Relaxed structures: PAsO4

In PAsO4, one P atom in 8 was replaced by Si, V or Ge. All runs used one cell of 48 atoms, in which the atoms and the lattice relaxed.

PAsO4 (Pnma), relaxed in r2SCAN+D3(BJ):
{"group": "Pnma", "cell": {"a": 8.334, "b": 5.033, "c": 7.154}, "sites": [["As", "4c", 0.2475, 0.25, 0.8024], ["O", "4c", 0.0775, 0.75, 0.9144], ["O", "4c", 0.2332, 0.25, 0.0546], ["O", "8d", 0.0994, 0.0041, 0.3135], ["P", "4c", 0.0797, 0.25, 0.182]]}

Si substituting for P in PAsO4 (Pnma), 1 in 8, spin-polarized, relaxed in r2SCAN+D3(BJ):
48
Lattice="-0.0137 -5.0719 7.1525 -0.0137 5.0719 7.1525 -8.3739 5.0719 0.0154" pbc="T T T"
O -4.994 2.578 1.352
As -2.075 1.308 2.149
O -0.865 -0.033 2.205
P -4.83 3.804 2.3
O -3.518 3.804 2.992
O -6.102 3.804 3.226
O -2.203 1.229 3.961
O -4.776 1.142 4.143
P -3.487 1.221 4.87
O -7.535 2.508 4.917
O -7.535 5.1 4.917
As -6.284 3.804 5.03
O -7.662 7.576 4.957
As -2.129 3.804 5.688
As -2.026 -1.268 5.792
O -3.392 2.506 5.762
O -3.392 5.102 5.762
O -3.296 0.026 5.855
P -7.739 1.282 5.881
P -7.739 6.325 5.881
O -0.662 -3.714 6.58
O -0.662 1.178 6.58
O -6.44 1.24 6.758
O -6.44 6.368 6.758
O -1.998 3.804 7.498
O -1.933 -1.268 7.594
O -7.781 8.876 7.736
O -7.712 3.804 7.792
P -0.714 3.804 8.409
P -0.636 -1.268 8.484
O -5.007 -0.042 8.505
O -5.039 2.484 8.489
O -5.039 5.124 8.489
As -6.289 1.233 8.571
As -6.289 6.375 8.571
As -2.089 1.228 9.302
O -0.801 -2.51 9.427
O -0.801 -0.026 9.427
O -0.878 2.569 9.358
Si -5.033 3.804 9.418
O -3.591 3.804 10.224
O -6.329 3.804 10.389
O -2.217 1.307 11.114
O -4.79 1.394 11.296
P -3.5 1.315 12.023
As -6.398 3.804 12.144
O -7.676 5.103 12.11
O -3.31 2.51 13.008

Si substituting for P in PAsO4 (Pnma), 1 in 8, spin-polarized, relaxed in PBE+D3(BJ):
48
Lattice="-0.0131 -5.1012 7.2658 -0.0131 5.1012 7.2658 -8.4123 5.1012 0.0148" pbc="T T T"
O -5.007 2.588 1.364
O -0.859 -0.031 2.248
As -2.108 1.311 2.212
P -4.857 3.826 2.322
O -3.537 3.826 3.028
O -6.148 3.826 3.247
O -2.195 1.246 4.054
O -4.798 1.145 4.219
P -3.498 1.224 4.958
O -7.58 2.522 4.977
O -7.58 5.13 4.977
O -7.707 7.624 5.029
As -6.301 3.826 5.081
As -2.129 3.826 5.802
As -2.015 -1.275 5.906
O -3.428 2.523 5.859
O -3.428 5.129 5.859
O -3.32 0.026 5.961
P -7.774 1.291 5.961
P -7.774 6.361 5.961
O -0.667 -3.728 6.669
O -0.667 1.177 6.669
O -6.455 1.254 6.838
O -6.455 6.398 6.838
O -2.023 3.826 7.639
O -1.959 -1.275 7.737
O -7.75 3.826 7.924
O -7.816 8.927 7.869
P -0.644 -1.275 8.628
O -5.02 -0.037 8.63
O -5.052 2.507 8.611
P -0.72 3.826 8.552
O -5.052 5.145 8.611
As -6.332 1.255 8.682
As -6.332 6.397 8.682
As -2.121 1.239 9.477
O -0.872 2.582 9.513
O -0.798 -2.528 9.582
O -0.798 -0.023 9.582
Si -5.016 3.826 9.581
O -3.589 3.826 10.38
O -6.354 3.826 10.534
O -2.208 1.304 11.32
O -4.812 1.405 11.485
P -3.511 1.326 12.224
As -6.403 3.826 12.31
O -7.721 5.129 12.295
O -3.333 2.525 13.226

V substituting for P in PAsO4 (Pnma), 1 in 8, relaxed in r2SCAN+D3(BJ):
48
Lattice="-0.013 -5.0959 7.1653 -0.013 5.0959 7.1653 -8.36 5.0959 0.0148" pbc="T T T"
O -5.024 2.61 1.329
O -0.839 -0.028 2.22
As -2.078 1.301 2.164
P -4.853 3.822 2.291
O -3.546 3.822 2.985
O -6.133 3.822 3.21
O -2.201 1.279 3.975
O -4.787 1.232 4.153
P -3.495 1.259 4.873
O -7.546 2.522 4.917
O -7.546 5.122 4.917
As -6.286 3.822 5.011
O -7.661 7.608 4.971
As -2.122 3.822 5.733
As -2.059 -1.274 5.765
O -3.329 0.024 5.821
O -3.371 2.516 5.805
O -3.371 5.128 5.805
P -7.75 1.304 5.884
P -7.75 6.34 5.884
O -0.683 -3.726 6.586
O -0.683 1.178 6.586
O -6.449 1.252 6.757
O -6.449 6.391 6.757
O -2.004 3.822 7.548
O -1.946 -1.274 7.573
O -7.777 8.918 7.742
O -7.703 3.822 7.81
P -0.711 3.822 8.447
P -0.658 -1.274 8.476
O -5.037 -0.062 8.494
O -4.962 2.428 8.457
O -4.962 5.216 8.457
As -6.277 1.244 8.564
As -6.277 6.4 8.564
As -2.091 1.247 9.329
O -0.821 -2.516 9.42
O -0.821 -0.032 9.42
O -0.852 2.576 9.385
V -4.818 3.822 9.495
O -3.379 3.822 10.226
O -6.191 3.822 10.549
O -2.214 1.269 11.14
O -4.8 1.316 11.319
P -3.508 1.289 12.038
O -7.674 5.132 12.137
As -6.429 3.822 12.314
O -3.342 2.524 12.986

V substituting for P in PAsO4 (Pnma), 1 in 8, relaxed in PBE+D3(BJ):
48
Lattice="-0.0139 -5.1344 7.265 -0.0139 5.1344 7.265 -8.399 5.1344 0.0161" pbc="T T T"
O -5.028 2.627 1.33
As -2.099 1.313 2.21
O -0.83 -0.027 2.252
P -4.868 3.851 2.304
O -3.554 3.851 3.012
O -6.171 3.851 3.219
O -2.201 1.288 4.05
O -4.817 1.25 4.218
P -3.516 1.268 4.947
O -7.587 2.542 4.965
As -6.296 3.851 5.048
O -7.587 5.16 4.965
O -7.724 7.665 5.045
As -2.123 3.851 5.822
As -2.057 -1.284 5.863
O -3.362 0.022 5.907
O -3.399 2.534 5.895
O -3.399 5.168 5.895
P -7.789 1.325 5.958
P -7.789 6.376 5.958
O -0.689 -3.725 6.672
O -0.689 1.158 6.672
O -6.465 1.271 6.826
O -6.465 6.431 6.826
O -1.965 -1.284 7.702
O -2.021 3.851 7.666
O -7.728 3.851 7.939
O -7.807 8.985 7.854
P -0.658 -1.284 8.605
O -5.042 -0.06 8.595
O -4.983 2.447 8.586
P -0.712 3.851 8.567
O -4.983 5.254 8.586
As -6.318 1.251 8.665
As -6.318 6.451 8.665
As -2.113 1.254 9.475
O -0.844 2.594 9.517
O -0.812 -2.536 9.562
O -0.812 -0.031 9.562
V -4.852 3.851 9.635
O -3.4 3.851 10.363
O -6.221 3.851 10.71
O -2.215 1.279 11.315
O -4.831 1.317 11.483
P -3.529 1.299 12.212
O -7.738 5.171 12.31
As -6.466 3.851 12.499
O -3.376 2.546 13.172

Ge substituting for P in PAsO4 (Pnma), 1 in 8, spin-polarized, relaxed in r2SCAN+D3(BJ):
48
Lattice="-0.0217 -5.0914 7.1626 -0.0217 5.0914 7.1626 -8.3932 5.0914 0.0247" pbc="T T T"
O -5.024 2.603 1.357
O -0.879 -0.037 2.186
As -2.068 1.327 2.158
P -4.856 3.819 2.312
O -3.542 3.819 3.002
O -6.122 3.819 3.249
O -2.183 1.231 3.977
O -4.748 1.068 4.112
P -3.478 1.201 4.871
O -7.564 2.511 4.928
O -7.564 5.126 4.928
O -7.749 7.603 4.995
As -6.324 3.819 5.052
O -3.439 2.511 5.734
As -2.182 3.819 5.68
O -3.439 5.126 5.734
As -2.015 -1.273 5.825
O -3.279 0.035 5.887
P -7.786 1.296 5.907
P -7.786 6.341 5.907
O -0.679 -3.686 6.61
O -0.679 1.14 6.61
O -6.477 1.228 6.762
O -6.477 6.409 6.762
O -2.048 3.819 7.497
O -1.93 -1.273 7.626
O -7.847 8.91 7.718
O -7.726 3.819 7.825
O -5 2.438 8.433
P -0.752 3.819 8.397
O -5 5.199 8.433
P -0.629 -1.273 8.512
O -5.046 -0.057 8.52
As -6.293 1.247 8.575
As -6.293 6.39 8.575
As -2.09 1.219 9.321
O -0.901 2.582 9.349
O -0.797 -2.517 9.453
O -0.797 -0.028 9.453
Ge -5.006 3.819 9.487
O -6.46 3.819 10.442
O -3.478 3.819 10.382
O -2.205 1.314 11.14
O -4.77 1.477 11.274
P -3.5 1.345 12.034
As -6.5 3.819 12.2
O -7.771 5.126 12.158
O -3.301 2.511 13.049

Ge substituting for P in PAsO4 (Pnma), 1 in 8, spin-polarized, relaxed in PBE+D3(BJ):
48
Lattice="-0.0194 -5.1283 7.2527 -0.0194 5.1283 7.2527 -8.4417 5.1283 0.022" pbc="T T T"
O -5.04 2.618 1.364
O -0.88 -0.037 2.213
As -2.094 1.34 2.201
P -4.882 3.846 2.328
O -3.557 3.846 3.027
O -6.163 3.846 3.269
O -2.177 1.253 4.051
O -4.771 1.059 4.165
P -3.491 1.2 4.939
O -7.616 2.525 4.968
O -7.616 5.167 4.968
As -6.354 3.846 5.1
O -7.817 7.661 5.056
O -3.491 2.53 5.802
As -2.199 3.846 5.753
O -3.491 5.163 5.802
As -2.007 -1.282 5.914
O -3.3 0.039 5.978
P -7.834 1.309 5.972
P -7.834 6.383 5.972
O -0.686 -3.694 6.687
O -0.686 1.129 6.687
O -6.502 1.243 6.822
O -6.502 6.45 6.822
O -2.075 3.846 7.597
O -1.951 -1.282 7.744
O -7.894 8.975 7.812
O -7.765 3.846 7.923
O -5.01 2.463 8.528
P -0.76 3.846 8.501
O -5.01 5.23 8.528
P -0.627 -1.282 8.624
O -5.06 -0.054 8.617
As -6.33 1.273 8.668
As -6.33 6.419 8.668
As -2.114 1.224 9.453
O -0.899 2.601 9.466
O -0.784 -2.538 9.578
O -0.784 -0.026 9.578
Ge -4.993 3.846 9.627
O -3.475 3.846 10.527
O -6.498 3.846 10.56
O -2.197 1.311 11.304
O -4.79 1.506 11.418
P -3.51 1.364 12.191
As -6.529 3.846 12.341
O -7.836 5.16 12.309
O -3.319 2.525 13.231
